Relaxed structures: PbSnO3

Biaxial strain was applied to PbSnO3 in the (001) plane. Positive strain is tensile. The atoms and the rest of the lattice relaxed, so that the only stress is the imposed one.

PbSnO3 (I4/mcm), unstable to distortion according to a learned potential, relaxed in rMS-RPBEl (VASP):
{"group": "I4/mcm", "cell": {"a": 5.76, "c": 8.361}, "sites": [["O", "4a", 0, 0, 0.25], ["O", "8h", 0.1991, 0.3009, 0.5], ["Pb", "4b", 0, 0.5, 0.25], ["Sn", "4c", 0, 0, 0]]}

PbSnO3 (I4/mcm), -1.5% biaxial strain in the (001) plane, relaxed in HSE06 (VASP):
{"group": "I4/mcm", "cell": {"a": 5.621, "c": 8.365}, "sites": [["O", "4a", 0, 0, 0.25], ["O", "8h", 0.1977, 0.3023, 0.5], ["Pb", "4b", 0, 0.5, 0.25], ["Sn", "4c", 0, 0, 0]]}

PbSnO3 (I4/mcm), -1.5% biaxial strain in the (001) plane, relaxed in PBEsol (Quantum ESPRESSO):
{"group": "I4/mcm", "cell": {"a": 5.613, "c": 8.427}, "sites": [["O", "4a", 0, 0, 0.25], ["O", "8h", 0.1916, 0.3084, 0.5], ["Pb", "4b", 0, 0.5, 0.25], ["Sn", "4c", 0, 0, 0]]}

PbSnO3 (I4/mcm), -1.5% biaxial strain in the (001) plane, relaxed in r2SCAN (VASP):
{"group": "I4/mcm", "cell": {"a": 5.63, "c": 8.391}, "sites": [["O", "4a", 0, 0, 0.25], ["O", "8h", 0.1967, 0.3033, 0.5], ["Pb", "4b", 0, 0.5, 0.25], ["Sn", "4c", 0, 0, 0]]}

PbSnO3 (I4/mcm), -1.5% biaxial strain in the (001) plane, relaxed in rMS-RPBEl (VASP):
{"group": "I4/mcm", "cell": {"a": 5.673, "c": 8.468}, "sites": [["O", "4a", 0, 0, 0.25], ["O", "8h", 0.195, 0.305, 0.5], ["Pb", "4b", 0, 0.5, 0.25], ["Sn", "4c", 0, 0, 0]]}

PbSnO3 (I4/mcm), -0.75% biaxial strain in the (001) plane, relaxed in HSE06 (VASP):
{"group": "I4/mcm", "cell": {"a": 5.664, "c": 8.309}, "sites": [["O", "4a", 0, 0, 0.25], ["O", "8h", 0.2, 0.3, 0.5], ["Pb", "4b", 0, 0.5, 0.25], ["Sn", "4c", 0, 0, 0]]}

PbSnO3 (I4/mcm), -0.75% biaxial strain in the (001) plane, relaxed in PBEsol (Quantum ESPRESSO):
{"group": "I4/mcm", "cell": {"a": 5.655, "c": 8.37}, "sites": [["O", "4a", 0, 0, 0.25], ["O", "8h", 0.1939, 0.3061, 0.5], ["Pb", "4b", 0, 0.5, 0.25], ["Sn", "4c", 0, 0, 0]]}

PbSnO3 (I4/mcm), -0.75% biaxial strain in the (001) plane, relaxed in r2SCAN (VASP):
{"group": "I4/mcm", "cell": {"a": 5.673, "c": 8.334}, "sites": [["O", "4a", 0, 0, 0.25], ["O", "8h", 0.1991, 0.3009, 0.5], ["Pb", "4b", 0, 0.5, 0.25], ["Sn", "4c", 0, 0, 0]]}

PbSnO3 (I4/mcm), -0.75% biaxial strain in the (001) plane, relaxed in rMS-RPBEl (VASP):
{"group": "I4/mcm", "cell": {"a": 5.717, "c": 8.413}, "sites": [["O", "4a", 0, 0, 0.25], ["O", "8h", 0.1971, 0.3029, 0.5], ["Pb", "4b", 0, 0.5, 0.25], ["Sn", "4c", 0, 0, 0]]}

PbSnO3 (I4/mcm), +0.75% biaxial strain in the (001) plane, relaxed in HSE06 (VASP):
{"group": "I4/mcm", "cell": {"a": 5.75, "c": 8.205}, "sites": [["O", "4a", 0, 0, 0.25], ["O", "8h", 0.2042, 0.2958, 0.5], ["Pb", "4b", 0, 0.5, 0.25], ["Sn", "4c", 0, 0, 0]]}

PbSnO3 (I4/mcm), +0.75% biaxial strain in the (001) plane, relaxed in PBEsol (Quantum ESPRESSO):
{"group": "I4/mcm", "cell": {"a": 5.741, "c": 8.264}, "sites": [["O", "4a", 0, 0, 0.25], ["O", "8h", 0.1981, 0.3019, 0.5], ["Pb", "4b", 0, 0.5, 0.25], ["Sn", "4c", 0, 0, 0]]}

PbSnO3 (I4/mcm), +0.75% biaxial strain in the (001) plane, relaxed in r2SCAN (VASP):
{"group": "I4/mcm", "cell": {"a": 5.759, "c": 8.231}, "sites": [["O", "4a", 0, 0, 0.25], ["O", "8h", 0.2033, 0.2967, 0.5], ["Pb", "4b", 0, 0.5, 0.25], ["Sn", "4c", 0, 0, 0]]}

PbSnO3 (I4/mcm), +0.75% biaxial strain in the (001) plane, relaxed in rMS-RPBEl (VASP):
{"group": "I4/mcm", "cell": {"a": 5.803, "c": 8.312}, "sites": [["O", "4a", 0, 0, 0.25], ["O", "8h", 0.2009, 0.2991, 0.5], ["Pb", "4b", 0, 0.5, 0.25], ["Sn", "4c", 0, 0, 0]]}

PbSnO3 (I4/mcm), +1.5% biaxial strain in the (001) plane, relaxed in HSE06 (VASP):
{"group": "I4/mcm", "cell": {"a": 5.792, "c": 8.158}, "sites": [["O", "4a", 0, 0, 0.25], ["O", "8h", 0.206, 0.294, 0.5], ["Pb", "4b", 0, 0.5, 0.25], ["Sn", "4c", 0, 0, 0]]}

PbSnO3 (I4/mcm), +1.5% biaxial strain in the (001) plane, relaxed in PBEsol (Quantum ESPRESSO):
{"group": "I4/mcm", "cell": {"a": 5.784, "c": 8.217}, "sites": [["O", "4a", 0, 0, 0.25], ["O", "8h", 0.1998, 0.3002, 0.5], ["Pb", "4b", 0, 0.5, 0.25], ["Sn", "4c", 0, 0, 0]]}

PbSnO3 (I4/mcm), +1.5% biaxial strain in the (001) plane, relaxed in r2SCAN (VASP):
{"group": "I4/mcm", "cell": {"a": 5.802, "c": 8.184}, "sites": [["O", "4a", 0, 0, 0.25], ["O", "8h", 0.2051, 0.2949, 0.5], ["Pb", "4b", 0, 0.5, 0.25], ["Sn", "4c", 0, 0, 0]]}

PbSnO3 (I4/mcm), +1.5% biaxial strain in the (001) plane, relaxed in rMS-RPBEl (VASP):
{"group": "I4/mcm", "cell": {"a": 5.846, "c": 8.265}, "sites": [["O", "4a", 0, 0, 0.25], ["O", "8h", 0.2026, 0.2974, 0.5], ["Pb", "4b", 0, 0.5, 0.25], ["Sn", "4c", 0, 0, 0]]}

PbSnO3 (I4/mcm), +1.5% biaxial strain in the (001) plane, other dimensions held, relaxed in HSE06 (VASP):
{"group": "I4/mcm", "cell": {"a": 5.792, "c": 8.255}, "sites": [["O", "4a", 0, 0, 0.25], ["O", "8h", 0.2047, 0.2953, 0.5], ["Pb", "4b", 0, 0.5, 0.25], ["Sn", "4c", 0, 0, 0]]}

PbSnO3 (I4/mcm), +1.5% biaxial strain in the (001) plane, other dimensions held, relaxed in PBEsol (Quantum ESPRESSO):
{"group": "I4/mcm", "cell": {"a": 5.784, "c": 8.315}, "sites": [["O", "4a", 0, 0, 0.25], ["O", "8h", 0.1984, 0.3016, 0.5], ["Pb", "4b", 0, 0.5, 0.25], ["Sn", "4c", 0, 0, 0]]}

PbSnO3 (I4/mcm), +1.5% biaxial strain in the (001) plane, other dimensions held, relaxed in r2SCAN (VASP):
{"group": "I4/mcm", "cell": {"a": 5.802, "c": 8.281}, "sites": [["O", "4a", 0, 0, 0.25], ["O", "8h", 0.2037, 0.2963, 0.5], ["Pb", "4b", 0, 0.5, 0.25], ["Sn", "4c", 0, 0, 0]]}

PbSnO3 (I4/mcm), +1.5% biaxial strain in the (001) plane, other dimensions held, relaxed in rMS-RPBEl (VASP):
{"group": "I4/mcm", "cell": {"a": 5.846, "c": 8.361}, "sites": [["O", "4a", 0, 0, 0.25], ["O", "8h", 0.2013, 0.2987, 0.5], ["Pb", "4b", 0, 0.5, 0.25], ["Sn", "4c", 0, 0, 0]]}
